Relaxed structures: Lu2AgCuS4

In Lu2AgCuS4, a fraction x of the Cu atoms was replaced by Li. Every composition used one cell of 16 atoms with 2 of these sites, and the atoms and the lattice relaxed.

Lu2AgCuS4 (Pm), relaxed in PBEsol (VASP):
{"group": "Pm", "cell": {"a": 6.175, "b": 3.864, "c": 6.715, "beta": 90.45}, "sites": [["Ag", "1b", 0.4102, 0.5, 0.6676], ["Cu", "1a", 0.3948, 0, 0.1704], ["Lu", "1a", 0.0168, 0, 0.4946], ["Lu", "1b", 0.9889, 0.5, 0.0027], ["S", "1a", 0.245, 0, 0.8512], ["S", "1a", 0.7672, 0, 0.1723], ["S", "1b", 0.2629, 0.5, 0.3178], ["S", "1b", 0.7998, 0.5, 0.6567]]}

Lu2AgLiS4 (Pm), relaxed in PBEsol (VASP):
{"group": "Pm", "cell": {"a": 6.487, "b": 3.858, "c": 6.684, "beta": 90.11}, "sites": [["Ag", "1b", 0.4156, 0.5, 0.3379], ["Li", "1a", 0.4226, 0, 0.8352], ["Lu", "1a", 0.0082, 0, 0.4985], ["Lu", "1b", 0.988, 0.5, 0.9987], ["S", "1a", 0.2334, 0, 0.156], ["S", "1a", 0.7856, 0, 0.8259], ["S", "1b", 0.2406, 0.5, 0.6771], ["S", "1b", 0.7916, 0.5, 0.3374]]}
